Ta4Cu3 (P6/mmm)

This crystal was modelled from Nb4Cu3 (P6/mmm) by replacing Nb by Ta.

How was it computed?
We optimised the atoms and lattice with plane-wave r2SCAN in our DFT code, keeping the symmetry. We then ran the hybrid HSE06 (our DFT code) on the result. For comparison we relaxed it with PBEsol (our DFT code) and the machine-learned potential PET-MAD-S 1.6.

Computing times, on virtual CPUs of a shared AMD EPYC server
Method | k-points | One run
r2SCAN (our DFT code) | 9×9×8 | 43 s on 1 CPU
r2SCAN (VASP) | 9×9×8 | not given
PBEsol (our DFT code) | 9×9×8 | 34 s on 1 CPU
LAK (VASP) | 9×9×8 | not given
TASK (VASP) | 9×9×8 | not given
HSE06 (our DFT code) | 7×7×7 | 36 s on 6 CPUs
PET-MAD-S 1.6 | n/a | under 1 s on 1 CPU
One run is the wall time to compute the 7-atom cell from scratch, at fixed geometry with those k-points, plus any analysis of its bands, orbitals and charges, which differs between methods.

HSE06 tends to make a metal's bands too wide and its moments too large, so a GGA is often nearer to measurement. The density of states is a broadened average over interpolated bands, and can be 20% or more from the value at the Fermi level itself.

Where are the atoms?
{"space_group": "P6/mmm (No. 191)", "abc_angstrom": [4.925, 4.925, 5.045], "angles": [90, 90, 120], "sites": [["Cu", "3g", 0, 0.5, 0.5], ["Ta", "2c", 0.3333, 0.6667, 0], ["Ta", "2e", 0, 0, 0.2426]]}

What does the calculation predict?
Property | r2SCAN | HSE06 | PBEsol | PET-MAD-S 1.6
Formation energy (eV/atom) | 0.025 | n/a | 0.023 | 0.020
Volume per atom (Å³) | 15.14 | n/a | 14.88 | 15.18
Bulk modulus (GPa) | n/a | n/a | 204 | 175
Density of states at E_F (states/eV per atom) | 0.74 | 0.52 | 0.78 | n/a
Shear modulus (GPa) | n/a | n/a | 93 | 105
Debye temperature from elasticity (K) | n/a | n/a | 342 | 362
Highest phonon at Γ (cm⁻¹) | n/a | n/a | 300 | 304

It has no band gap in r2SCAN, and the states at the Fermi level are mainly Ta d. It has none in HSE06 either.

What is known of its stability?
At 0 K, PBEsol finds an imaginary vibration in a supercell of 126 atoms, which may only come from too few k-points. In r2SCAN it is unstable against its elements.